Relaxed structures: Pb2CaB6O12

Biaxial strain was applied to Pb2CaB6O12 in the (0001) plane. Positive strain is tensile. The atoms and the rest of the lattice relaxed, so that the only stress is the imposed one.

Pb2CaB6O12 (R-3), relaxed in r2SCAN+rVV10 (VASP):
{"group": "R-3", "cell": {"a": 7.055, "c": 16.979}, "sites": [["B", "18f", 0.046, 0.8259, 0.5823], ["Ca", "3a", 0, 0, 0], ["O", "18f", 0.0063, 0.7576, 0.9079], ["O", "18f", 0.0445, 0.8309, 0.4147], ["Pb", "6c", 0, 0, 0.1993]]}

Pb2CaB6O12 (R-3), relaxed in rev-vdW-DF2 (VASP):
{"group": "R-3", "cell": {"a": 7.091, "c": 17.161}, "sites": [["B", "18f", 0.0456, 0.8258, 0.5823], ["Ca", "3a", 0, 0, 0], ["O", "18f", 0.007, 0.7573, 0.9088], ["O", "18f", 0.0442, 0.8306, 0.415], ["Pb", "6c", 0, 0, 0.1984]]}

Pb2CaB6O12 (R-3), -0.75% biaxial strain in the (0001) plane, relaxed in r2SCAN+rVV10 (VASP):
{"group": "R-3", "cell": {"a": 7.002, "c": 17.065}, "sites": [["B", "18f", 0.0447, 0.8238, 0.5825], ["Ca", "3a", 0, 0, 0], ["O", "18f", 0.0103, 0.7591, 0.9081], ["O", "18f", 0.0433, 0.8287, 0.4145], ["Pb", "6c", 0, 0, 0.1995]]}

Pb2CaB6O12 (R-3), -0.75% biaxial strain in the (0001) plane, relaxed in rev-vdW-DF2 (VASP):
{"group": "R-3", "cell": {"a": 7.037, "c": 17.241}, "sites": [["B", "18f", 0.0443, 0.8237, 0.5826], ["Ca", "3a", 0, 0, 0], ["O", "18f", 0.0112, 0.7589, 0.9091], ["O", "18f", 0.0429, 0.8283, 0.4148], ["Pb", "6c", 0, 0, 0.1987]]}

Pb2CaB6O12 (R-3), -1.5% biaxial strain in the (0001) plane, relaxed in r2SCAN+rVV10 (VASP):
{"group": "R-3", "cell": {"a": 6.949, "c": 17.167}, "sites": [["B", "18f", 0.0437, 0.2218, 0.5828], ["Ca", "3a", 0, 0, 0], ["O", "18f", 0.0142, 0.2534, 0.9084], ["O", "18f", 0.0423, 0.2157, 0.4143], ["Pb", "6c", 0, 0, 0.1996]]}

Pb2CaB6O12 (R-3), -1.5% biaxial strain in the (0001) plane, relaxed in rev-vdW-DF2 (VASP):
{"group": "R-3", "cell": {"a": 6.984, "c": 17.345}, "sites": [["B", "18f", 0.0431, 0.2214, 0.5829], ["Ca", "3a", 0, 0, 0], ["O", "18f", 0.0152, 0.2547, 0.9093], ["O", "18f", 0.0418, 0.2157, 0.4146], ["Pb", "6c", 0, 0, 0.1988]]}

Pb2CaB6O12 (R-3), -2.25% biaxial strain in the (0001) plane, relaxed in r2SCAN+rVV10 (VASP):
{"group": "R-3", "cell": {"a": 6.896, "c": 17.289}, "sites": [["B", "18f", 0.0427, 0.2226, 0.5831], ["Ca", "3a", 0, 0, 0], ["O", "18f", 0.0178, 0.2554, 0.9087], ["O", "18f", 0.0414, 0.2168, 0.414], ["Pb", "6c", 0, 0, 0.1995]]}

Pb2CaB6O12 (R-3), -2.25% biaxial strain in the (0001) plane, relaxed in rev-vdW-DF2 (VASP):
{"group": "R-3", "cell": {"a": 6.931, "c": 17.466}, "sites": [["B", "18f", 0.0421, 0.2222, 0.5832], ["Ca", "3a", 0, 0, 0], ["O", "18f", 0.0189, 0.2568, 0.9097], ["O", "18f", 0.0409, 0.2168, 0.4143], ["Pb", "6c", 0, 0, 0.1987]]}

Pb2CaB6O12 (R-3), -2.25% biaxial strain in the (0001) plane, other dimensions held, relaxed in r2SCAN+rVV10 (VASP):
{"group": "R-3", "cell": {"a": 6.896, "c": 16.98}, "sites": [["B", "18f", 0.043, 0.2226, 0.5836], ["Ca", "3a", 0, 0, 0], ["O", "18f", 0.0171, 0.255, 0.908], ["O", "18f", 0.0416, 0.2168, 0.4129], ["Pb", "6c", 0, 0, 0.2015]]}

Pb2CaB6O12 (R-3), -2.25% biaxial strain in the (0001) plane, other dimensions held, relaxed in rev-vdW-DF2 (VASP):
{"group": "R-3", "cell": {"a": 6.931, "c": 17.161}, "sites": [["B", "18f", 0.0421, 0.2221, 0.5837], ["Ca", "3a", 0, 0, 0], ["O", "18f", 0.0187, 0.257, 0.9093], ["O", "18f", 0.0408, 0.2167, 0.4134], ["Pb", "6c", 0, 0, 0.2007]]}
